Computed properties of Sc4BiTe4 (C2/m)

Sc4BiTe4 was modelled from Sc4SbTe4 (C2/m) by replacing Sb by Bi.

Method
r2SCAN: meta-GGA DFT (our DFT code), gave the structure
HSE06: hybrid DFT (our DFT code), relaxed for itself
PBEsol: plane-wave DFT (our DFT code), relaxed for itself
PET-MAD-S 1.6: machine-learned potential, relaxed for itself

Computing times, on virtual CPUs of a shared Intel Xeon server
Method | k-points | One run
r2SCAN (our DFT code) | 7×7×7 | 2.5 min on 2 CPUs
PBEsol (our DFT code) | 7×7×7 | 2.8 min on 1 CPU
TPSS (VASP) | 7×7×7 | not given
OFR2 (VASP) | 7×7×7 | not given
HSE03 (our DFT code) | 7×7×7 | 97 s on 16 CPUs
HSE06 (our DFT code) | 7×7×7 | 1.8 min on 16 CPUs
PET-MAD-S 1.6 | n/a | under 1 s on 1 CPU
One run is the wall time to compute the 9-atom cell from scratch, at fixed geometry with those k-points, plus any analysis of its bands, orbitals and charges, which differs between methods.

HSE06 tends to make a metal's bands too wide and its moments too large, so a GGA is often nearer to measurement. The density of states is a broadened average over interpolated bands, and can be 20% or more from the value at the Fermi level itself.

Structure
The crystal is monoclinic (C2/m). Its primitive cell in POSCAR format:
Sc4BiTe4
1.0
0 -4.1611 0
3.4759 2.0806 6.0153
-6.7673 2.0806 6.0135
Sc Bi Te
4 1 4
Direct
0.7989 0.9053 0.6924
0.2011 0.0947 0.3076
0.5997 0.3009 0.8985
0.4003 0.6991 0.1015
0 0 0
0.8004 0.3993 0.2015
0.1996 0.6007 0.7985
0.6001 0.8007 0.3994
0.3999 0.1993 0.6006

Properties
Property | r2SCAN | HSE06 | PBEsol | PET-MAD-S 1.6
Formation energy (eV/atom) | −1.317 | −1.311 | −1.138 | −1.320
Volume per atom (Å³) | 28.49 | 28.13 | 27.04 | 28.59
Bulk modulus (GPa) | n/a | n/a | n/a | 43
Density of states at E_F (states/eV per atom) | 0.37 | 0.29 | 0.34 | n/a
Highest phonon at Γ (cm⁻¹) | 222 | n/a | 229 | 213

It has no band gap in r2SCAN, and the states at the Fermi level are mainly Sc d. It has none in HSE03 or HSE06 either.

Stability
At 0 K, r2SCAN finds no imaginary vibration at the zone centre.